Relaxed structures: Ca4Ni3Bi8

One point defect at a time was put into Ca4Ni3Bi8: Ca vacancy (11-fold site); Ni vacancy (site 3 of 3); Bi vacancy (site 1 of 4). The perfect cell has 30 atoms. Its lattice was held, and the atoms relaxed.

Ca4Ni3Bi8 (P-4m2), relaxed in r2SCAN:
{"group": "P-4m2", "cell": {"a": 4.542, "c": 19.542}, "sites": [["Bi", "2e", 0, 0, 0.2496], ["Bi", "2f", 0.5, 0.5, 0.2508], ["Bi", "2g", 0, 0.5, 0.0675], ["Bi", "2g", 0, 0.5, 0.5602], ["Ca", "2g", 0, 0.5, 0.3832], ["Ca", "2g", 0, 0.5, 0.8817], ["Ni", "1a", 0, 0, 0], ["Ni", "1b", 0.5, 0.5, 0], ["Ni", "1c", 0.5, 0.5, 0.5]]}

Ca4Ni3Bi8 (P-4m2), relaxed in PBEsol:
{"group": "P-4m2", "cell": {"a": 4.531, "c": 18.711}, "sites": [["Bi", "2e", 0, 0, 0.2525], ["Bi", "2f", 0.5, 0.5, 0.2505], ["Bi", "2g", 0, 0.5, 0.0725], ["Bi", "2g", 0, 0.5, 0.5657], ["Ca", "2g", 0, 0.5, 0.3857], ["Ca", "2g", 0, 0.5, 0.8837], ["Ni", "1a", 0, 0, 0], ["Ni", "1b", 0.5, 0.5, 0], ["Ni", "1c", 0.5, 0.5, 0.5]]}

Ca4Ni3Bi8 (P-4m2), relaxed in r2SCAN+rVV10:
{"group": "P-4m2", "cell": {"a": 4.521, "c": 19.304}, "sites": [["Bi", "2e", 0, 0, 0.2498], ["Bi", "2f", 0.5, 0.5, 0.2509], ["Bi", "2g", 0, 0.5, 0.069], ["Bi", "2g", 0, 0.5, 0.5615], ["Ca", "2g", 0, 0.5, 0.3835], ["Ca", "2g", 0, 0.5, 0.882], ["Ni", "1a", 0, 0, 0], ["Ni", "1b", 0.5, 0.5, 0], ["Ni", "1c", 0.5, 0.5, 0.5]]}

A neutral Ca vacancy (11-fold site) in Ca4Ni3Bi8 (P-4m2), 30-atom cell, relaxed in r2SCAN:
29
Lattice="-4.5423 4.5423 0 -4.5423 -4.5423 0 4.5423 0 19.5418" pbc="T T T"
Bi -6.813 0 1.229
Bi -2.271 0 1.229
Ca -4.542 -2.271 2.345
Ca -4.542 2.271 2.359
Bi -4.542 -0.01 4.915
Bi 0 0.01 4.915
Bi -2.29 -2.271 5.042
Bi -2.252 2.271 5.042
Ca -6.813 0 7.632
Ca -2.271 0 7.632
Bi -4.542 2.271 8.616
Bi -4.542 -2.271 9.095
Ni -2.183 -2.271 9.954
Ni -2.36 2.271 9.954
Bi -2.271 0 11.158
Bi 2.271 0 11.158
Ca 0 -2.271 12.026
Bi -4.542 -0.45 13.872
Bi 0 0.45 13.872
Bi -2.072 -2.271 14.721
Bi -2.47 2.271 14.721
Ca -2.271 0 17.227
Ca 2.271 0 17.227
Bi 0 -2.271 17.839
Bi 0 2.271 18.472
Ni 0 -4.3 19.461
Ni -2.032 -2.271 19.513
Ni 2.032 -2.271 19.513
Ni 0 -0.242 19.461

A neutral Ca vacancy (11-fold site) in Ca4Ni3Bi8 (P-4m2), 30-atom cell, relaxed in PBEsol:
29
Lattice="-4.5312 4.5312 0 -4.5312 -4.5312 0 4.5312 0 18.7114" pbc="T T T"
Bi -6.797 0 1.325
Bi -2.266 0 1.325
Ca -4.531 -2.266 2.166
Ca -4.531 2.266 2.197
Bi -2.298 -2.266 4.73
Bi -2.233 2.266 4.73
Bi -4.531 0.006 4.8
Bi 0 -0.006 4.8
Ca -6.797 0 7.33
Ca -2.266 0 7.33
Bi -4.531 2.266 8.098
Bi -4.531 -2.266 8.67
Ni -2.165 -2.266 9.483
Ni -2.366 2.266 9.483
Bi -2.266 0 10.744
Bi 2.266 0 10.744
Ca 0 -2.266 11.431
Bi -4.531 -0.453 13.35
Bi 0 0.453 13.35
Bi -1.957 -2.266 14.091
Bi -2.575 2.266 14.091
Ca -2.266 0 16.49
Ca 2.266 0 16.49
Bi 0 2.266 17.255
Bi 0 -2.266 17.383
Ni 0 0.052 18.655
Ni -2.199 2.266 18.698
Ni 2.199 2.266 18.698
Ni 0 4.479 18.655

A neutral Ca vacancy (11-fold site) in Ca4Ni3Bi8 (P-4m2), 30-atom cell, relaxed in r2SCAN+rVV10:
29
Lattice="-4.5208 4.5208 0 -4.5208 -4.5208 0 4.5208 0 19.3036" pbc="T T T"
Bi -6.781 0 1.252
Bi -2.26 0 1.252
Ca -4.521 -2.26 2.313
Ca -4.521 2.26 2.314
Bi -4.521 -0.008 4.864
Bi 0 0.008 4.864
Bi -2.28 -2.26 4.968
Bi -2.241 2.26 4.968
Ca -6.781 0 7.541
Ca -2.26 0 7.541
Bi -4.521 2.26 8.485
Bi -4.521 -2.26 8.967
Ni -2.171 -2.26 9.831
Ni -2.35 2.26 9.831
Bi -2.26 0 11.043
Bi 2.26 0 11.043
Ca 0 -2.26 11.873
Bi -4.521 -0.467 13.709
Bi 0 0.467 13.709
Bi -2.026 -2.26 14.546
Bi -2.495 2.26 14.546
Ca -2.26 0 17.006
Ca 2.26 0 17.006
Bi 0 -2.26 17.641
Bi 0 2.26 18.183
Ni 0 -4.313 19.224
Ni 0 -0.208 19.224
Ni -2.058 -2.26 19.278
Ni 2.058 -2.26 19.278

A neutral Ni vacancy (site 3 of 3) in Ca4Ni3Bi8 (P-4m2), 30-atom cell, relaxed in r2SCAN:
{"group": "I-42m", "cell": {"a": 6.424, "c": 39.084}, "sites": [["Bi", "4e", 0, 0, 0.1248], ["Bi", "4e", 0, 0, 0.3734], ["Bi", "8h", 0, 0.5, 0.1253], ["Bi", "8i", 0.2286, 0.2286, 0.0199], ["Bi", "8i", 0.2499, 0.2499, 0.2832], ["Ca", "8i", 0.2409, 0.2409, 0.4368], ["Ca", "8i", 0.2487, 0.2487, 0.1905], ["Ni", "2b", 0, 0, 0.5], ["Ni", "4d", 0, 0.5, 0.25], ["Ni", "4e", 0, 0, 0.25]]}

A neutral Ni vacancy (site 3 of 3) in Ca4Ni3Bi8 (P-4m2), 30-atom cell, relaxed in PBEsol:
{"group": "I-42m", "cell": {"a": 6.408, "c": 37.423}, "sites": [["Bi", "4e", 0, 0, 0.1237], ["Bi", "4e", 0, 0, 0.3732], ["Bi", "8h", 0, 0.5, 0.1245], ["Bi", "8i", 0.2292, 0.2292, 0.0256], ["Bi", "8i", 0.2498, 0.2498, 0.286], ["Ca", "8i", 0.2364, 0.2364, 0.4399], ["Ca", "8i", 0.2482, 0.2482, 0.1917], ["Ni", "2b", 0, 0, 0.5], ["Ni", "4d", 0, 0.5, 0.25], ["Ni", "4e", 0, 0, 0.25]]}

A neutral Ni vacancy (site 3 of 3) in Ca4Ni3Bi8 (P-4m2), 30-atom cell, relaxed in r2SCAN+rVV10:
{"group": "I-42m", "cell": {"a": 6.393, "c": 38.607}, "sites": [["Bi", "4e", 0, 0, 0.1244], ["Bi", "4e", 0, 0, 0.3734], ["Bi", "8h", 0, 0.5, 0.1251], ["Bi", "8i", 0.2292, 0.2292, 0.022], ["Bi", "8i", 0.2499, 0.2499, 0.284], ["Ca", "8i", 0.2397, 0.2397, 0.4379], ["Ca", "8i", 0.2486, 0.2486, 0.1907], ["Ni", "2b", 0, 0, 0.5], ["Ni", "4d", 0, 0.5, 0.25], ["Ni", "4e", 0, 0, 0.25]]}

A neutral Bi vacancy (site 1 of 4) in Ca4Ni3Bi8 (P-4m2), 30-atom cell, relaxed in r2SCAN:
29
Lattice="-4.5423 4.5423 0 -4.5423 -4.5423 0 4.5423 0 19.5418" pbc="T T T"
Ni -2.271 -2.271 0.033
Ni -2.271 2.271 0.033
Ni -4.542 0 0.081
Ni 0 0 0.115
Bi -6.817 0 1.391
Bi -2.268 0 1.391
Ca -4.542 -2.286 2.405
Ca -4.542 2.286 2.405
Bi -2.271 -2.271 4.837
Bi -2.271 2.271 4.837
Bi -4.542 0 4.868
Ca -6.671 0 7.361
Ca -2.414 0 7.361
Bi 0 -1.834 8.593
Bi 0 1.834 8.593
Ni -2.271 -2.271 9.703
Ni -2.271 2.271 9.703
Bi -6.385 0 10.789
Bi -2.699 0 10.789
Ca 0 -2.106 12.025
Ca 0 2.106 12.025
Bi -2.271 -2.271 14.578
Bi -2.271 2.271 14.578
Bi 0 0 14.706
Bi -4.542 0 14.778
Ca -2.25 0 17.263
Ca 2.249 0 17.263
Bi 0 -2.292 18.296
Bi 0 2.292 18.296

A neutral Bi vacancy (site 1 of 4) in Ca4Ni3Bi8 (P-4m2), 30-atom cell, relaxed in PBEsol:
29
Lattice="-4.5312 4.5312 0 -4.5312 -4.5312 0 4.5312 0 18.7114" pbc="T T T"
Ni -2.266 -2.266 0.036
Ni -2.266 2.266 0.036
Ni -4.531 0 0.085
Ni 0 0 0.094
Bi -6.791 0 1.423
Bi -2.272 0 1.423
Ca -4.531 -2.301 2.255
Ca -4.531 2.301 2.255
Bi -2.266 -2.266 4.658
Bi -2.266 2.266 4.658
Bi -4.531 0 4.769
Ca -6.827 0 7.12
Ca -2.236 0 7.12
Bi -4.531 -2.365 8.047
Bi -4.531 2.365 8.047
Ni -2.266 -2.266 9.295
Ni -2.266 2.266 9.295
Bi -2.042 0 10.489
Bi 2.042 0 10.489
Ca 0 -2.393 11.449
Ca 0 2.393 11.449
Bi -2.266 -2.266 13.981
Bi -4.531 0 14.038
Bi 0 0 14.041
Bi -2.266 2.266 13.981
Ca -2.283 0 16.569
Ca 2.283 0 16.569
Bi 0 -2.261 17.421
Bi 0 2.261 17.421

A neutral Bi vacancy (site 1 of 4) in Ca4Ni3Bi8 (P-4m2), 30-atom cell, relaxed in r2SCAN+rVV10:
29
Lattice="-4.5208 4.5208 0 -4.5208 -4.5208 0 4.5208 0 19.3036" pbc="T T T"
Ni -2.26 -2.26 0.032
Ni -2.26 2.26 0.032
Ni -4.521 0 0.08
Ni 0 0 0.114
Bi -6.782 0 1.402
Bi -2.26 0 1.402
Ca -4.521 -2.285 2.369
Ca -4.521 2.285 2.369
Bi -2.26 -2.26 4.782
Bi -4.521 0 4.807
Bi -2.26 2.26 4.782
Ca -6.641 0 7.284
Ca -2.4 0 7.284
Bi 0 -1.855 8.452
Bi 0 1.855 8.452
Ni -2.26 -2.26 9.584
Ni -2.26 2.26 9.584
Bi -6.384 0 10.693
Bi -2.657 0 10.693
Ca 0 -2.091 11.87
Ca 0 2.091 11.87
Bi -2.26 -2.26 14.401
Bi -2.26 2.26 14.401
Bi 0 0 14.53
Bi -4.521 0 14.587
Ca -2.239 0 17.058
Ca 2.239 0 17.058
Bi 0 -2.283 18.046
Bi 0 2.283 18.046
